Relaxed structures: PtNiSi

Hydrostatic pressure was applied to PtNiSi. The atoms and the lattice relaxed at each pressure.

PtNiSi (P63/mmc), at 2.5 GPa, relaxed in PBEsol (VASP):
{"group": "P6_3/mmc", "cell": {"a": 3.968, "c": 5.398}, "sites": [["Ni", "2c", "1/3", "2/3", 0.25], ["Pt", "2a", 0, 0, 0], ["Si", "2d", "1/3", "2/3", 0.75]]}

PtNiSi (P63/mmc), at 5 GPa, relaxed in PBEsol (VASP):
{"group": "P6_3/mmc", "cell": {"a": 3.957, "c": 5.375}, "sites": [["Ni", "2c", "1/3", "2/3", 0.25], ["Pt", "2a", 0, 0, 0], ["Si", "2d", "1/3", "2/3", 0.75]]}

PtNiSi (P63/mmc), at 7.5 GPa, relaxed in PBEsol (VASP):
{"group": "P6_3/mmc", "cell": {"a": 3.946, "c": 5.356}, "sites": [["Ni", "2c", "1/3", "2/3", 0.25], ["Pt", "2a", 0, 0, 0], ["Si", "2d", "1/3", "2/3", 0.75]]}

PtNiSi (P63/mmc), at 10 GPa, relaxed in PBEsol (VASP):
{"group": "P6_3/mmc", "cell": {"a": 3.936, "c": 5.337}, "sites": [["Ni", "2c", "1/3", "2/3", 0.25], ["Pt", "2a", 0, 0, 0], ["Si", "2d", "1/3", "2/3", 0.75]]}
